Relaxed structures from a DFT study of H on As's site in InAs (F-43m)

They can include metastable forms and reference structures, such as a clean host or a free molecule. Learned potentials proposed many of the starting structures, and made any amorphous part.

A periodic cell (As26HIn27, charge +2), relaxed in r2SCAN+rVV10:
54
Lattice="9.1235 0 -9.1235 0 9.1235 -9.1235 9.1235 9.1235 0" pbc="T T T"
H 10.672 11.603 -16.711
As 13.695 13.699 -16.666
As 16.687 16.663 -16.68
In 12.228 15.283 -15.152
As 7.712 10.686 -13.774
As 13.717 10.724 -13.655
As 10.712 13.7 -13.681
As 16.736 13.712 -13.659
As 10.613 7.541 -13.642
As 13.732 16.802 -13.64
In 9.14 9.172 -12.164
In 6.085 12.126 -12.155
In 6.105 6.124 -12.146
In 12.159 12.183 -12.099
As 7.591 7.679 -10.655
As 16.703 10.71 -10.672
As 10.682 16.665 -10.692
As 10.612 4.564 -10.619
As 13.685 7.599 -10.645
As 10.665 10.63 -10.622
As 7.601 13.642 -10.646
As 13.708 13.716 -10.64
As 4.466 10.69 -10.529
In 9.099 6.147 -9.152
In 12.157 9.093 -9.106
In 6.078 9.175 -9.109
In 9.119 12.134 -9.126
In 15.166 12.167 -9.097
In 12.133 15.152 -9.096
In 12.056 3.132 -8.972
As 7.624 4.557 -7.65
As 4.601 7.539 -7.641
As 10.655 7.57 -7.592
As 7.623 10.628 -7.582
As 13.675 10.62 -7.611
As 10.648 13.618 -7.6
In 9.253 3.145 -6.174
In 6.103 0.054 -6.075
In 6.115 6.025 -6.052
In 9.142 9.093 -6.09
In 12.175 12.127 -6.071
In 6.15 12.185 -6.088
In 9.16 15.15 -6.106
In 3.367 8.817 -5.758
As 4.569 4.511 -4.557
As 7.599 7.596 -4.569
As 10.635 10.621 -4.571
In 0.04 3.052 -3.072
In 9.087 6.035 -3.075
In 3.051 0.055 -3.022
In 3.079 6.027 -3.006
In 6.084 9.113 -3.043
In 8.809 8.804 -0.312
In 6.055 6.039 -0.033

A periodic cell (As26HIn27), relaxed in r2SCAN+rVV10:
54
Lattice="9.1235 0 -9.1235 0 9.1235 -9.1235 9.1235 9.1235 0" pbc="T T T"
In 12.254 12.268 -18.175
H 10.298 9.638 -17.129
As 16.68 16.677 -16.729
As 13.741 13.718 -16.623
In 11.815 9.562 -15.488
In 9.12 6.107 -15.176
In 9.328 12.161 -15.161
In 12.203 15.278 -15.155
In 15.23 12.135 -15.109
As 10.642 7.741 -13.781
As 13.641 10.567 -13.724
As 7.649 10.667 -13.714
As 10.739 13.717 -13.624
As 16.762 13.687 -13.633
As 13.741 16.77 -13.638
In 12.141 6.169 -12.233
In 15.215 9.137 -12.159
In 9.144 3.025 -12.115
In 6.112 6.088 -12.125
In 9.128 9.139 -12.145
In 12.264 12.149 -12.137
As 13.672 7.609 -10.65
As 7.586 13.667 -10.654
As 10.646 16.657 -10.705
As 10.668 4.573 -10.614
As 7.622 7.617 -10.604
As 16.778 10.594 -10.595
As 4.533 10.651 -10.613
As 10.656 10.673 -10.64
As 13.745 13.681 -10.59
In 6.157 3.033 -9.085
In 3.08 6.114 -9.119
In 9.138 6.091 -9.084
In 6.086 9.141 -9.093
In 12.168 9.148 -9.121
In 9.142 12.192 -9.112
In 9.141 18.112 -9.132
As 10.668 7.621 -7.585
As 4.441 7.762 -7.574
As 7.614 10.674 -7.591
As 13.694 10.658 -7.6
As 10.646 13.727 -7.604
As 7.679 4.533 -7.533
In 6.103 0.018 -6.093
In 6.02 6.16 -6.111
In 9.129 9.141 -6.082
In 12.149 12.18 -6.102
As 4.535 4.591 -4.589
As 7.597 7.607 -4.58
As 10.648 10.656 -4.56
In 6.058 3.071 -3.072
In 9.086 6.061 -3.07
In 12.146 9.128 -3.035
In 6.059 6.071 -0.028

A periodic cell (As26HIn27, charge -2), relaxed in r2SCAN+rVV10:
54
Lattice="9.1235 0 -9.1235 0 9.1235 -9.1235 9.1235 9.1235 0" pbc="T T T"
In 9.507 9.468 -18.171
In 15.201 15.236 -18.188
As 13.495 13.617 -16.894
As 16.84 16.859 -16.848
H 10.758 9.372 -16.5
In 9.611 12.127 -15.452
In 6.188 9.165 -15.252
In 15.066 12.216 -15.304
In 12 9.121 -15.227
In 18.204 15.268 -15.249
As 13.581 10.641 -13.765
As 7.765 10.739 -13.816
As 16.654 13.692 -13.785
As 10.642 13.785 -13.659
As 13.726 16.794 -13.748
As 10.639 7.517 -13.614
In 3.078 9.138 -12.158
In 9.109 9.132 -12.201
In 15.152 9.21 -12.206
In 12.15 12.21 -12.19
In 18.16 12.204 -12.203
In 15.187 15.223 -12.214
In 6.093 12.135 -12.133
As 13.701 7.618 -10.656
As 7.535 7.659 -10.67
As 16.748 10.596 -10.667
As 10.64 10.654 -10.662
As 13.711 13.684 -10.655
As 10.577 4.55 -10.644
As 7.591 13.702 -10.63
As 10.671 16.752 -10.647
As 4.394 10.732 -10.502
In 6.155 3.051 -9.155
In 9.063 6.117 -9.164
In 3.073 6.109 -9.145
In 12.168 9.138 -9.132
In 5.998 9.154 -9.123
In 9.127 12.176 -9.12
In 11.47 2.79 -8.807
As 7.691 4.51 -7.572
As 10.622 7.618 -7.622
As 7.566 10.664 -7.611
As 13.707 10.668 -7.624
As 10.649 13.71 -7.611
As 4.564 7.593 -7.549
In 6.128 6.045 -6.082
In 12.204 6.097 -6.109
In 9.11 9.149 -6.091
In 12.156 12.165 -6.094
As 4.58 4.529 -4.552
As 7.572 7.634 -4.56
As 10.63 10.661 -4.557
In 3.065 6.03 -2.976
In 9.103 6.154 -3.003

A periodic cell (As26HIn27, charge -4), relaxed in r2SCAN+rVV10:
54
Lattice="9.1235 0 -9.1235 0 9.1235 -9.1235 9.1235 9.1235 0" pbc="T T T"
In 15.179 15.236 -18.183
In 9.473 9.493 -17.689
As 13.627 13.657 -16.72
As 16.722 16.746 -16.71
In 9.639 11.803 -15.692
In 11.62 9.43 -15.523
In 15.083 12.096 -15.155
In 6.104 9.101 -15.136
In 12.091 15.141 -15.144
In 18.156 15.21 -15.129
As 13.49 10.507 -13.787
As 7.741 10.71 -13.828
As 10.616 7.591 -13.663
As 10.477 13.633 -13.737
As 13.643 16.694 -13.658
As 16.666 13.594 -13.644
In 12.115 12.177 -12.261
In 9.045 9.096 -12.192
In 12.108 6.091 -12.127
In 3.047 9.119 -12.089
In 15.175 9.294 -12.148
In 18.177 12.093 -12.06
In 15.153 15.151 -12.123
In 9.207 15.306 -12.113
As 4.668 10.735 -10.758
As 10.599 10.642 -10.659
As 10.624 4.515 -10.591
As 7.564 7.567 -10.611
As 13.677 7.624 -10.642
As 13.633 13.612 -10.61
As 7.605 13.754 -10.636
As 16.81 10.506 -10.468
As 10.585 16.871 -10.504
In 6.166 3.054 -9.093
In 9.056 6.015 -9.059
In 3.053 6.152 -9.13
In 6 9.117 -9.133
In 12.148 9.145 -9.115
In 3.012 12.06 -9.091
In 9.103 12.192 -9.115
H 2.547 10.424 -8.417
As 10.62 7.595 -7.589
As 7.563 10.645 -7.599
As 13.691 10.644 -7.571
As 10.616 13.726 -7.58
As 7.65 4.5 -7.453
As 4.452 7.719 -7.533
In 3.03 3.067 -6.068
In 6.058 6.16 -6.142
In 9.083 9.119 -6.048
As 4.557 4.616 -4.562
As 7.553 7.636 -4.501
As 10.633 10.645 -4.531
In 6.223 3.085 -3.172

A periodic cell (As26HIn27, charge -3, atomic moments summing to 0.5 μB), relaxed in r2SCAN+rVV10:
54
Lattice="9.1235 0 -9.1235 0 9.1235 -9.1235 9.1235 9.1235 0" pbc="T T T"
In 15.201 15.243 -18.199
In 9.39 9.538 -17.733
As 13.669 13.661 -16.727
As 16.727 16.75 -16.712
In 9.408 11.674 -15.458
In 11.646 9.538 -15.446
In 15.125 12.107 -15.155
In 12.082 15.108 -15.176
In 15.162 18.168 -15.161
In 9.046 6.094 -15.137
As 10.624 7.613 -13.681
As 13.553 10.536 -13.749
As 7.636 10.583 -13.727
As 10.496 13.585 -13.745
As 13.611 16.646 -13.659
As 16.683 13.618 -13.646
In 12.123 6.107 -12.153
In 12.136 12.168 -12.231
In 9.066 9.04 -12.129
In 3.028 9.107 -12.119
In 15.19 9.24 -12.148
In 18.191 12.104 -12.087
In 15.154 15.144 -12.12
In 9.207 15.295 -12.129
As 4.72 10.665 -10.806
As 10.604 10.635 -10.652
As 10.647 4.519 -10.62
As 7.569 7.517 -10.574
As 13.679 7.614 -10.642
As 13.62 13.638 -10.595
As 7.621 13.751 -10.641
As 16.783 10.54 -10.514
As 10.57 16.892 -10.502
In 3.182 12.118 -9.243
In 6.137 3.049 -9.108
In 3.035 6.174 -9.121
In 6.035 9.107 -9.113
In 12.149 9.136 -9.118
In 9.118 12.193 -9.117
In 9.096 5.983 -9.045
H 2.446 10.714 -8.396
As 10.628 7.586 -7.592
As 13.683 10.637 -7.578
As 7.584 10.651 -7.603
As 10.62 13.733 -7.584
As 7.66 4.457 -7.466
As 4.421 7.764 -7.528
In 3.03 3.069 -6.083
In 6.056 6.169 -6.143
In 9.1 9.122 -6.061
As 4.559 4.617 -4.581
As 7.575 7.625 -4.525
As 10.64 10.651 -4.548
In 6.213 3.118 -3.165

A periodic cell (As26HIn27, charge -1, atomic moments summing to 0.5 μB), relaxed in r2SCAN+rVV10:
54
Lattice="9.1235 0 -9.1235 0 9.1235 -9.1235 9.1235 9.1235 0" pbc="T T T"
H 10.58 9.386 -16.794
As 13.65 13.705 -16.715
As 16.706 16.691 -16.732
In 9.552 12.183 -15.589
In 11.969 9.175 -15.368
In 6.157 9.175 -15.2
In 15.147 12.16 -15.19
In 18.209 15.182 -15.184
In 12.222 15.286 -15.156
As 7.771 10.777 -13.86
As 13.612 10.567 -13.752
As 10.615 7.595 -13.694
As 16.7 13.649 -13.662
As 10.676 13.713 -13.711
As 13.735 16.822 -13.646
In 6.088 6.097 -12.155
In 12.177 6.117 -12.17
In 9.106 9.182 -12.227
In 12.19 12.167 -12.205
In 9.13 3.054 -12.112
In 3.048 9.166 -12.105
In 15.227 9.199 -12.149
As 13.698 7.633 -10.654
As 7.555 7.711 -10.676
As 10.652 10.657 -10.663
As 13.722 13.649 -10.65
As 7.593 13.666 -10.656
As 10.655 16.676 -10.673
As 10.633 4.622 -10.623
As 16.826 10.59 -10.553
As 4.389 10.775 -10.493
In 9.075 6.177 -9.166
In 6.158 3.053 -9.107
In 12.17 9.148 -9.121
In 6.004 9.187 -9.129
In 9.127 12.16 -9.122
In 12.196 15.183 -9.146
In 0.146 9.076 -9.003
In 11.781 3.076 -8.766
As 7.655 4.604 -7.595
As 4.542 7.609 -7.609
As 10.652 7.626 -7.598
As 7.581 10.66 -7.598
As 13.71 10.662 -7.607
As 10.637 13.692 -7.608
In 6.087 6.109 -6.075
In 9.125 9.147 -6.084
In 12.156 12.165 -6.093
As 4.556 4.564 -4.571
As 7.598 7.63 -4.552
As 10.64 10.659 -4.545
In 6.075 3.027 -3.059
In 9.107 6.069 -3.07
In 6.057 6.07 -0.02

A periodic cell (As26HIn27, charge +1, atomic moments summing to 0.5 μB), relaxed in r2SCAN+rVV10:
54
Lattice="9.1235 0 -9.1235 0 9.1235 -9.1235 9.1235 9.1235 0" pbc="T T T"
In 12.056 11.981 -18.16
In 15.231 15.223 -18.223
H 10.506 10.497 -17.627
As 16.816 16.812 -16.758
As 13.638 13.62 -16.747
In 9.138 6.119 -15.215
In 15.216 12.189 -15.202
In 12.269 9.159 -15.12
As 10.672 7.615 -13.681
As 16.738 13.719 -13.706
As 13.718 16.718 -13.72
As 7.584 10.608 -13.64
As 13.747 10.683 -13.617
As 10.709 13.719 -13.625
In 9.11 3.068 -12.179
In 6.094 6.092 -12.172
In 12.182 18.219 -12.206
In 9.163 9.118 -12.134
In 12.184 12.152 -12.103
As 16.721 10.674 -10.653
As 10.646 4.493 -10.587
As 7.623 7.589 -10.648
As 13.685 7.593 -10.618
As 4.538 10.587 -10.618
As 10.646 10.644 -10.61
As 7.605 13.679 -10.622
As 13.697 13.713 -10.632
As 10.668 16.735 -10.647
In 9.15 6.088 -9.124
In 6.121 9.112 -9.119
In 12.162 9.114 -9.104
In 15.178 12.148 -9.127
In 9.12 12.162 -9.095
In 12.15 15.201 -9.115
As 7.588 4.565 -7.629
As 4.546 7.622 -7.615
As 10.638 7.602 -7.586
As 7.599 10.64 -7.585
As 13.668 10.649 -7.596
As 10.64 13.689 -7.593
In 6.058 6.1 -6.064
In 12.189 6.086 -6.108
In 9.129 9.135 -6.068
In 15.217 9.131 -6.122
In 12.146 12.163 -6.072
In 8.945 3.264 -5.839
As 4.551 4.552 -4.558
As 7.604 7.596 -4.562
As 10.64 10.645 -4.546
In 6.041 3.064 -2.99
In 3.055 6.054 -2.998
In 9.106 6.109 -3.004
In 6.11 9.094 -3.002
In 0.106 0.136 -0.055

A periodic cell (As26HIn27, charge +2), relaxed in r2SCAN+rVV10:
54
Lattice="9.1235 0 -9.1235 0 9.1235 -9.1235 9.1235 9.1235 0" pbc="T T T"
In 15.202 15.193 -18.234
As 16.721 16.702 -16.658
As 13.709 13.704 -16.629
H 10.426 11.289 -16.451
In 9.271 12.151 -15.313
In 12.165 15.257 -15.143
As 7.696 10.677 -13.744
As 10.652 13.683 -13.685
As 16.74 13.719 -13.657
As 13.716 16.76 -13.659
As 10.614 7.581 -13.646
As 13.72 10.726 -13.634
In 6.136 12.169 -12.184
In 6.095 6.118 -12.137
In 15.214 9.127 -12.137
In 9.128 9.173 -12.137
In 12.146 12.215 -12.111
As 10.69 16.69 -10.664
As 10.589 4.579 -10.633
As 7.613 7.639 -10.638
As 13.695 7.607 -10.617
As 4.571 10.625 -10.626
As 10.671 10.646 -10.624
As 16.713 10.725 -10.644
As 7.609 13.672 -10.615
As 13.707 13.713 -10.628
In 6.066 3.086 -9.068
In 9.102 6.134 -9.09
In 12.175 9.131 -9.098
In 6.128 9.153 -9.093
In 9.142 12.152 -9.12
In 12.158 15.171 -9.089
As 7.641 4.558 -7.58
As 4.605 7.572 -7.625
As 10.667 7.602 -7.59
As 7.643 10.642 -7.58
As 13.699 10.643 -7.594
As 10.664 13.645 -7.592
In 3.075 3.032 -6.068
In 9.148 9.106 -6.075
In 6.162 12.164 -6.068
In 9.17 15.159 -6.091
In 6.091 0.049 -6.05
In 6.124 6.054 -6.034
In 3.344 8.868 -5.781
As 10.656 10.641 -4.575
As 4.569 4.551 -4.537
As 7.61 7.619 -4.542
In 3.042 0.026 -3.056
In 9.101 6.049 -3.054
In 9.155 12.16 -3.082
In 3.07 6.073 -3.003
In 8.847 8.851 -0.277
In 3.214 3.261 -0.132

A periodic cell (As26HIn27, charge +2), relaxed in r2SCAN+rVV10:
54
Lattice="9.1235 0 -9.1235 0 9.1235 -9.1235 9.1235 9.1235 0" pbc="T T T"
In 12.082 12.054 -18.133
H 11.048 11.073 -17.098
As 13.667 13.632 -16.74
As 16.712 16.671 -16.692
In 12.222 15.217 -15.227
As 7.615 10.589 -13.666
As 13.737 10.719 -13.651
As 10.733 13.695 -13.655
As 16.747 13.695 -13.672
As 13.715 16.72 -13.68
As 10.642 7.558 -13.647
In 6.118 6.103 -12.158
In 3.093 9.151 -12.186
In 9.139 15.206 -12.164
In 9.174 9.13 -12.115
In 6.079 12.166 -12.129
In 12.177 12.153 -12.086
As 16.725 10.713 -10.665
As 10.721 16.709 -10.656
As 10.69 4.513 -10.595
As 7.636 7.602 -10.637
As 13.708 7.602 -10.635
As 4.546 10.647 -10.598
As 10.67 10.632 -10.599
As 7.639 13.667 -10.645
As 13.716 13.708 -10.636
In 9.18 6.096 -9.14
In 12.176 9.091 -9.1
In 6.137 9.154 -9.14
In 9.129 12.149 -9.106
In 15.167 12.147 -9.099
In 6.065 15.147 -9.146
In 12.155 15.151 -9.091
As 7.608 4.569 -7.658
As 4.597 7.587 -7.659
As 10.66 7.587 -7.582
As 7.628 10.632 -7.583
As 13.675 10.63 -7.594
As 10.659 13.642 -7.587
In 3.061 3.029 -6.055
In 6.108 6.086 -6.073
In 9.155 9.123 -6.076
In 15.191 9.126 -6.096
In 6.135 12.199 -6.106
In 9.162 15.165 -6.086
In 8.928 3.28 -5.849
In 3.338 8.879 -5.808
As 4.595 4.548 -4.566
As 7.628 7.602 -4.561
As 10.66 10.635 -4.554
In 0.059 3.074 -3.058
In 3.096 6.031 -2.995
In 6.107 9.111 -3.037
In 8.87 8.864 -0.267

A periodic cell (As26HIn27, charge +1, atomic moments summing to 0.5 μB), relaxed in r2SCAN+rVV10:
54
Lattice="9.1235 0 -9.1235 0 9.1235 -9.1235 9.1235 9.1235 0" pbc="T T T"
As 13.721 13.681 -16.731
As 16.758 16.755 -16.745
H 10.752 10.527 -15.804
In 12.055 9.26 -15.157
In 9.208 11.986 -15.227
As 10.614 7.599 -13.706
As 7.608 10.543 -13.719
As 13.702 10.659 -13.693
As 10.654 13.618 -13.744
As 16.714 13.698 -13.721
As 13.66 16.686 -13.712
In 12.188 12.173 -12.167
In 15.194 15.197 -12.181
In 9.108 9.071 -12.124
As 10.593 4.572 -10.733
As 13.694 7.585 -10.668
As 4.599 10.583 -10.739
As 10.651 10.63 -10.681
As 16.686 10.656 -10.721
As 7.621 13.668 -10.676
As 10.611 16.75 -10.661
As 7.57 7.562 -10.619
As 13.673 13.707 -10.642
In 12.171 9.123 -9.161
In 9.151 12.158 -9.158
In 15.202 12.165 -9.166
In 9.118 0.12 -9.139
In 9.118 6.058 -9.114
In 6.078 9.12 -9.104
In 12.144 15.243 -9.15
As 7.661 4.46 -7.607
As 10.656 7.589 -7.647
As 4.464 7.684 -7.596
As 7.628 10.639 -7.64
As 13.689 10.634 -7.644
As 10.647 13.69 -7.639
In 6.072 6.091 -6.129
In 12.141 6.062 -6.118
In 9.136 9.106 -6.128
In 15.158 9.08 -6.122
In 6.117 12.132 -6.104
In 12.168 12.16 -6.139
In 9.123 15.195 -6.119
As 4.566 4.548 -4.616
As 7.616 7.583 -4.616
As 10.647 10.638 -4.623
In 6.134 3.06 -3.122
In 3.071 6.104 -3.103
In 9.123 6.065 -3.088
In 6.08 9.082 -3.09
In 12.12 9.093 -3.103
In 9.099 12.131 -3.124
In 3.286 3.273 -0.309
In 6.137 6.107 -0.038

A periodic cell (As26HIn27, charge +1, atomic moments summing to 0.5 μB), relaxed in r2SCAN+rVV10:
54
Lattice="9.1235 0 -9.1235 0 9.1235 -9.1235 9.1235 9.1235 0" pbc="T T T"
In 9.294 9.209 -18.089
H 10.625 9.887 -16.752
As 13.725 13.719 -16.678
As 16.767 16.769 -16.71
In 11.985 9.22 -15.381
In 18.217 15.185 -15.19
As 13.615 10.557 -13.753
As 10.617 7.633 -13.736
As 7.58 10.609 -13.677
As 16.701 13.65 -13.685
As 13.682 16.724 -13.692
As 10.691 13.719 -13.639
In 15.202 9.126 -12.166
In 12.19 12.107 -12.181
In 15.194 15.19 -12.177
In 9.137 9.114 -12.146
As 10.578 4.584 -10.704
As 7.578 7.597 -10.663
As 4.562 10.603 -10.667
As 13.689 13.649 -10.668
As 13.676 7.6 -10.648
As 16.781 10.563 -10.585
As 10.632 10.652 -10.643
As 7.602 13.694 -10.635
As 10.657 16.754 -10.615
In 15.2 12.105 -9.163
In 12.181 15.184 -9.157
In 9.118 6.119 -9.128
In 15.249 6.145 -9.124
In 6.095 9.117 -9.105
In 12.159 9.13 -9.14
In 9.131 12.182 -9.115
As 7.55 4.58 -7.663
As 4.508 7.633 -7.628
As 10.628 7.624 -7.618
As 13.66 10.647 -7.614
As 7.601 10.653 -7.612
As 10.638 13.708 -7.61
In 6.029 6.128 -6.081
In 12.142 6.124 -6.1
In 9.104 9.128 -6.088
In 15.173 9.123 -6.112
In 6.062 12.107 -6.056
In 12.145 12.177 -6.1
In 8.918 3.29 -5.879
As 4.544 4.562 -4.576
As 7.594 7.599 -4.572
As 10.628 10.648 -4.588
In 3.04 6.132 -3.091
In 12.13 9.118 -3.081
In 6.076 3.08 -3.04
In 9.109 6.134 -3.001
In 9.077 12.105 -3.047
In 3.243 3.292 -0.212

A periodic cell (As26HIn27), relaxed in r2SCAN+rVV10:
54
Lattice="9.1235 0 -9.1235 0 9.1235 -9.1235 9.1235 9.1235 0" pbc="T T T"
H 10.633 9.304 -16.775
As 13.698 13.752 -16.687
As 16.709 16.677 -16.669
In 6.174 9.215 -15.174
In 15.173 12.151 -15.2
In 12.255 15.332 -15.143
As 13.599 10.553 -13.794
As 7.79 10.812 -13.839
As 10.601 7.567 -13.67
As 10.71 13.755 -13.696
As 16.715 13.616 -13.64
As 13.772 16.847 -13.626
In 6.113 6.095 -12.159
In 9.122 9.213 -12.22
In 15.235 9.167 -12.16
In 6.098 12.167 -12.163
In 12.194 12.152 -12.22
In 9.157 3.029 -12.096
In 3.097 9.207 -12.098
As 7.58 7.719 -10.693
As 10.674 10.663 -10.657
As 13.758 13.615 -10.679
As 10.722 16.669 -10.686
As 10.645 4.623 -10.618
As 13.707 7.637 -10.646
As 7.623 13.682 -10.645
As 16.866 10.554 -10.529
As 4.423 10.808 -10.476
In 9.098 6.201 -9.176
In 6.051 9.214 -9.152
In 12.221 15.128 -9.169
In 6.176 3.026 -9.114
In 12.183 9.154 -9.111
In 9.15 12.166 -9.12
In 0.148 8.926 -9.002
In 11.859 3.15 -8.761
As 4.603 7.564 -7.676
As 7.656 4.623 -7.627
As 10.671 7.628 -7.599
As 7.613 10.662 -7.597
As 13.727 10.662 -7.604
As 10.665 13.684 -7.603
In 9.498 3.153 -6.397
In 2.928 8.966 -6.224
In 3.056 3.038 -6.085
In 6.108 6.094 -6.063
In 9.158 9.152 -6.087
In 9.101 15.133 -6.048
As 4.577 4.561 -4.567
As 7.62 7.633 -4.567
As 10.665 10.658 -4.541
In 9.116 6.087 -3.06
In 3.086 6.099 -3.035
In 6.091 6.09 -0.026

A periodic cell (As26HIn27), relaxed in r2SCAN+rVV10:
54
Lattice="9.1235 0 -9.1235 0 9.1235 -9.1235 9.1235 9.1235 0" pbc="T T T"
H 9.801 10.456 -17.355
As 16.737 16.734 -16.757
As 13.726 13.684 -16.669
In 9.573 11.732 -15.267
In 9.14 6.124 -15.204
In 11.873 9.564 -15.196
In 12.154 15.195 -15.155
In 15.213 18.219 -15.202
As 10.644 7.665 -13.695
As 7.681 10.579 -13.714
As 10.652 13.628 -13.684
As 16.741 13.73 -13.678
As 13.704 16.705 -13.66
As 13.696 10.672 -13.643
In 9.124 15.182 -12.184
In 6.091 6.081 -12.107
In 9.1 9.064 -12.083
In 12.227 12.225 -12.101
As 16.614 10.638 -10.756
As 10.6 4.543 -10.678
As 4.614 10.584 -10.689
As 7.611 13.659 -10.651
As 13.668 7.561 -10.647
As 10.664 10.641 -10.649
As 10.611 16.734 -10.641
As 7.599 7.553 -10.533
As 13.709 13.729 -10.537
In 18.143 9.182 -9.236
In 6.156 3.063 -9.08
In 3.053 6.176 -9.067
In 12.178 9.128 -9.126
In 9.16 12.165 -9.123
In 6.109 15.205 -9.136
In 9.115 6 -9.026
In 6.067 9.1 -9.037
As 10.675 7.577 -7.605
As 7.631 10.649 -7.597
As 13.716 10.629 -7.61
As 10.65 13.709 -7.602
As 7.787 4.359 -7.455
As 4.43 7.763 -7.477
In 6.084 6.062 -6.127
In 9.138 9.095 -6.099
In 12.168 12.151 -6.122
In 6.132 12.14 -6.031
As 4.559 4.542 -4.591
As 7.606 7.567 -4.595
As 10.65 10.631 -4.592
In 6.149 3.044 -3.121
In 3.034 6.097 -3.095
In 6.034 9.053 -3.097
In 12.133 9.097 -3.06
In 9.093 12.12 -3.085
In 3.281 3.241 -0.216

A periodic cell (As26HIn27, charge -1, atomic moments summing to 0.5 μB), relaxed in r2SCAN+rVV10:
54
Lattice="9.1235 0 -9.1235 0 9.1235 -9.1235 9.1235 9.1235 0" pbc="T T T"
In 15.216 15.253 -18.198
H 10.31 10.438 -17.905
As 13.629 13.696 -16.728
As 16.794 16.819 -16.734
In 11.782 9.482 -15.296
In 9.643 12.021 -15.334
In 9.128 6.146 -15.158
In 6.171 9.223 -15.176
In 15.149 12.203 -15.166
In 12.222 15.276 -15.146
As 13.611 10.658 -13.692
As 7.736 10.757 -13.712
As 16.699 13.729 -13.68
As 13.752 16.822 -13.659
As 10.638 7.654 -13.63
As 10.707 13.74 -13.628
In 9.081 3.074 -12.152
In 15.136 9.145 -12.198
In 6.086 6.126 -12.123
In 12.16 6.1 -12.137
In 9.092 9.145 -12.117
In 3.06 9.163 -12.117
In 6.07 12.182 -12.117
In 12.22 12.217 -12.093
As 16.67 10.638 -10.688
As 10.661 16.67 -10.688
As 10.603 4.577 -10.617
As 13.676 7.62 -10.613
As 7.566 7.652 -10.567
As 10.646 10.679 -10.611
As 7.592 13.699 -10.599
As 13.734 13.726 -10.557
As 4.447 10.723 -10.498
In 6.163 3.074 -9.067
In 3.076 6.145 -9.058
In 9.088 6.091 -9.082
In 6.014 9.159 -9.053
In 12.16 9.155 -9.087
In 9.132 12.19 -9.072
In 11.825 2.984 -8.865
As 10.645 7.618 -7.571
As 7.582 10.682 -7.559
As 13.704 10.676 -7.581
As 10.643 13.727 -7.563
As 7.747 4.472 -7.483
As 4.449 7.743 -7.483
In 3.033 3.056 -6.059
In 6.069 6.094 -6.1
In 9.123 9.152 -6.063
As 7.577 7.619 -4.563
As 4.561 4.57 -4.54
As 10.635 10.665 -4.526
In 9.077 6.077 -3.051
In 9.187 9.159 -0.124

A periodic cell (As26HIn27, charge -2), relaxed in r2SCAN+rVV10:
54
Lattice="9.1235 0 -9.1235 0 9.1235 -9.1235 9.1235 9.1235 0" pbc="T T T"
In 15.172 15.203 -18.194
As 13.569 13.629 -16.75
As 16.759 16.733 -16.744
In 11.519 9.347 -15.569
In 9.649 11.994 -15.269
In 6.168 9.121 -15.174
In 15.057 12.078 -15.19
In 12.19 15.223 -15.153
In 18.17 15.162 -15.156
As 13.476 10.467 -13.824
As 10.573 7.612 -13.703
As 7.717 10.699 -13.72
As 16.657 13.566 -13.687
As 13.748 16.732 -13.654
As 10.684 13.748 -13.582
In 15.167 9.215 -12.183
In 12.22 12.118 -12.179
In 6.097 12.167 -12.161
In 3.076 9.104 -12.128
In 9.082 9.088 -12.125
In 18.198 12.089 -12.106
In 15.214 15.138 -12.133
As 10.596 4.662 -10.764
As 7.539 7.594 -10.587
As 13.697 7.604 -10.646
As 10.639 10.631 -10.628
As 4.49 10.704 -10.565
As 13.768 13.565 -10.586
As 7.586 13.685 -10.605
As 10.712 16.674 -10.624
As 16.862 10.438 -10.544
In 6.254 2.951 -9.096
In 11.863 3.067 -9.101
In 3.141 6.044 -9.116
In 9.105 6.066 -9.104
In 6.005 9.119 -9.071
In 12.181 9.124 -9.106
In 9.133 12.165 -9.094
H 10.413 1.876 -8.944
In 0.462 9.161 -8.808
As 10.651 7.595 -7.586
As 7.583 10.641 -7.584
As 13.729 10.624 -7.579
As 10.65 13.695 -7.58
As 7.788 4.422 -7.502
As 4.468 7.669 -7.513
In 6.122 6.064 -6.131
In 9.124 9.12 -6.062
In 12.169 12.148 -6.082
As 4.581 4.559 -4.58
As 7.58 7.607 -4.551
As 10.661 10.625 -4.537
In 3.057 6.162 -3.116
In 9.096 6.129 -2.983
